Crystal record: BeCuF4 (P21/c)

This crystal was modelled from MgAgF4 (P21/c) by replacing Ag by Cu, then replacing Mg by Be.

Method
The geometry is from HSE06 (our DFT code, 420 eV cutoff) under symmetry constraints. Single-point runs followed with MS2 (VASP). Values from r2SCAN (our DFT code) follow a separate relaxation.

Computing times, on virtual CPUs of a shared AMD EPYC server
Method | k-points | One run
HSE06 (our DFT code) | 5×5×5 | 65 s on 4 CPUs
r2SCAN (our DFT code) | 5×5×5 | 64 s on 1 CPU
MS2 (VASP) | 5×5×5 | not given
PBEsol+DMFT (w2dynamics) | 8×8×8 | not given
One run is the wall time to compute the 12-atom cell from scratch, at fixed geometry with those k-points, plus any analysis of its bands, orbitals and charges, which differs between methods. DMFT's k-points and times are for primitive cells, which can have fewer atoms, and one run covers its bands and all the iterations of its loop.

A machine-learned potential finds that this structure, once disturbed, distorts and gains at least 75 meV per atom. Bulk BeCuF4 was computed with parallel spins. At its relaxed geometry under PBEsol, the lower of two antiparallel starts ends within 15 meV per magnetic atom, so the true order is left open.

Structure
The crystal is monoclinic (P21/c). Its primitive cell in fractional coordinates:
a, b, c = 5.052, 4.537, 5.432 Å; α, β, γ = 90°, 111.8°, 90°
F 0.2007 0.1779 0.4183
F 0.7993 0.8221 0.5817
F 0.7993 0.6779 0.0817
F 0.2007 0.3221 0.9183
F 0.3529 0.6944 0.7032
F 0.6471 0.3056 0.2968
F 0.6471 0.1944 0.7968
F 0.3529 0.8056 0.2032
Be 0.5 0 0.5
Be 0.5 0.5 0
Cu 0 0 0
Cu 0 0.5 0.5

Stability
At 0 K, HSE06 finds it unstable, with imaginary vibration at the zone centre (down to 309i cm⁻¹).

Properties
Property | HSE06 | r2SCAN | MS2
Band gap (eV) | 4.75 | 1.39 | 1.65
Formation energy (eV/atom) | −2.432 | −2.491 | n/a
Spin moment per atom (μB) | 0.17 | 0.17 | 0.17
Volume per atom (Å³) | 9.63 | 9.34 | n/a

In GPAW, PBEsol gives a band gap of 0.21 eV (while in our DFT code it gives 0.39 eV). The Bethe-Salpeter method HSE06+BSE in the program VASP has no result, as its attraction between an electron and a hole came out nearly as large as the gap, or larger. The machine-learned potential SevenNet-l3i5 has no result, as it relaxes the crystal to another structure. Dynamical mean-field theory (PBEsol+DMFT in w2dynamics; U = 9.4 eV and J = 0.98 eV on Cu d; a static U of 12 eV on F p) describes the paramagnet at 600 K. Such results depend on U and J, and a gap is typically 0.6 eV off. The paramagnet is an insulator, whose states are 70% Cu d just below the gap and 96% just above. It has a gap of about 6.6 eV and unscreened d moments of up to 1.0 μB.